Crystal record: Sc4O (Cmce)

The starting structure is a calculated one from the Alexandria database (agm005544356).

Our DFT code relaxed the cell in PBEsol, with our DFT code's soft PAW datasets, plane waves to 420 eV, Gaussian smearing of 0.1 eV. That geometry also served for the hybrid HSE06 (our DFT code). A copy was also relaxed with the machine-learned potential MACE-MPA-0.

Computing times, on virtual CPUs of a shared AMD EPYC server
Method | k-points | One run
PBEsol (our DFT code) | 6×6×6 | 58 s on 1 CPU
r2SCAN (VASP) | 6×6×6 | not given
HSE06 (our DFT code) | 6×6×6 | 2.2 min on 6 CPUs
MACE-MPA-0 | n/a | under 1 s on 1 CPU
One run is the wall time to compute the 10-atom cell from scratch, at fixed geometry with those k-points, plus any analysis of its bands, orbitals and charges, which differs between methods.

HSE06 tends to make a metal's bands too wide and its moments too large, so a GGA is often nearer to measurement. The density of states is a broadened average over interpolated bands, and can be 20% or more from the value at the Fermi level itself.

The crystal is orthorhombic (Cmce). Its primitive cell in fractional coordinates:
a, b, c = 6.514, 6.514, 5.119 Å; α, β, γ = 90°, 90°, 120.95°
O 0 0 0
O 0.5 0.5 0.5
Sc 0.1772 0.3228 0.25
Sc 0.8228 0.6772 0.75
Sc 0.3228 0.1772 0.75
Sc 0.6772 0.8228 0.25
Sc 0.8357 0.1643 0.7661
Sc 0.1643 0.8357 0.2339
Sc 0.6643 0.3357 0.2661
Sc 0.3357 0.6643 0.7339

At 0 K, PBEsol finds no imaginary vibration at the zone centre.

Formation energy (eV/atom): PBEsol gives −1.210, MACE-MPA-0 gives −1.231
Volume per atom (Å³): PBEsol gives 18.63, MACE-MPA-0 gives 19.39
Bulk modulus (GPa): PBEsol gives 76, MACE-MPA-0 gives 83
Density of states at E_F (states/eV per atom): PBEsol gives 1.59, HSE06 gives 1.15
Shear modulus (GPa): PBEsol gives 38, MACE-MPA-0 gives 43
Debye temperature from elasticity (K): PBEsol gives 414, MACE-MPA-0 gives 444
Highest phonon at Γ (cm⁻¹): PBEsol gives 382, MACE-MPA-0 gives 382

It has no band gap in PBEsol, and the states at the Fermi level are mainly Sc d. It has none in HSE06 either.